Relaxed structures: CuIn

Films of CuIn with (10-10) faces were cut to different thicknesses. Each has the bulk's composition, and bare surfaces. The in-plane lattice was held at the bulk's, and all atoms relaxed.

CuIn (P6/mmm), relaxed in r2SCAN (VASP):
{"group": "P6/mmm", "cell": {"a": 5.317, "c": 4.51}, "sites": [["Cu", "3f", 0, 0.5, 0], ["In", "1a", 0, 0, 0], ["In", "2d", "1/3", "2/3", 0.5]]}

CuIn (P6/mmm), relaxed in PBEsol (VASP):
{"group": "P6/mmm", "cell": {"a": 5.288, "c": 4.477}, "sites": [["Cu", "3f", 0, 0.5, 0], ["In", "1a", 0, 0, 0], ["In", "2d", "1/3", "2/3", 0.5]]}

The (10-10) surface of CuIn (P6/mmm), 6.1 Å film, relaxed in r2SCAN (VASP):
8
Lattice="5.3173 0 0 0 4.5108 0 0 0 17.5794" pbc="T T F"
In 2.659 0 6.374
Cu 0 0 6.673
In 0 2.255 8.002
Cu 1.329 0 8.79
Cu 3.988 0 8.79
In 2.659 2.255 9.578
Cu 2.659 0 10.907
In 0 0 11.205

The (10-10) surface of CuIn (P6/mmm), 6.1 Å film, relaxed in PBEsol (VASP):
8
Lattice="5.2865 0 0 0 4.4762 0 0 0 17.5794" pbc="T T F"
In 2.643 0 6.391
Cu 0 0 6.671
In 0 2.238 7.995
Cu 1.322 0 8.79
Cu 3.965 0 8.79
In 2.643 2.238 9.584
Cu 2.643 0 10.909
In 0 0 11.188

The (10-10) surface of CuIn (P6/mmm), 10.7 Å film, relaxed in r2SCAN (VASP):
14
Lattice="5.3173 0 0 0 4.5108 0 0 0 22.1587" pbc="T T F"
In 2.659 0 6.33
Cu 0 0 6.615
In 0 2.255 7.846
Cu 1.336 0 8.797
Cu 3.982 0 8.797
In 2.659 2.255 9.484
In 0 0 11.079
Cu 2.659 0 11.079
In 2.659 2.255 12.675
Cu 1.336 0 13.362
Cu 3.982 0 13.362
In 0 2.255 14.312
Cu 0 0 15.543
In 2.659 0 15.829

The (10-10) surface of CuIn (P6/mmm), 10.7 Å film, relaxed in PBEsol (VASP):
14
Lattice="5.2865 0 0 0 4.4762 0 0 0 22.1587" pbc="T T F"
In 2.643 0 6.359
Cu 0 0 6.627
In 0 2.238 7.864
Cu 1.327 0 8.807
Cu 3.959 0 8.807
In 2.643 2.238 9.497
In 0 0 11.079
Cu 2.643 0 11.079
In 2.643 2.238 12.662
Cu 1.327 0 13.352
Cu 3.959 0 13.352
In 0 2.238 14.295
Cu 0 0 15.532
In 2.643 0 15.8

The (10-10) surface of CuIn (P6/mmm), 15.3 Å film, relaxed in r2SCAN (VASP):
20
Lattice="5.3173 0 0 0 4.5108 0 0 0 26.7381" pbc="T T F"
In 2.659 0 6.342
Cu 0 0 6.625
In 0 2.255 7.848
Cu 1.337 0 8.793
Cu 3.98 0 8.793
In 2.659 2.255 9.471
In 0 0 11.073
Cu 2.659 0 11.077
In 2.659 2.255 12.582
Cu 1.329 0 13.369
Cu 3.988 0 13.369
In 0 2.255 14.156
Cu 0 0 15.661
In 2.659 0 15.665
In 0 2.255 17.267
Cu 1.321 0 17.946
Cu 3.996 0 17.946
In 2.659 2.255 18.891
Cu 2.659 0 20.113
In 0 0 20.396

The (10-10) surface of CuIn (P6/mmm), 15.3 Å film, relaxed in PBEsol (VASP):
20
Lattice="5.2865 0 0 0 4.4762 0 0 0 26.7381" pbc="T T F"
In 2.643 0 6.379
Cu 0 0 6.641
In 0 2.238 7.872
Cu 1.328 0 8.812
Cu 3.959 0 8.812
In 2.643 2.238 9.492
In 0 0 11.082
Cu 2.643 0 11.087
In 2.643 2.238 12.585
Cu 1.322 0 13.369
Cu 3.965 0 13.369
In 0 2.238 14.153
Cu 0 0 15.651
In 2.643 0 15.656
In 0 2.238 17.246
Cu 1.316 0 17.927
Cu 3.971 0 17.927
In 2.643 2.238 18.866
Cu 2.643 0 20.097
In 0 0 20.359
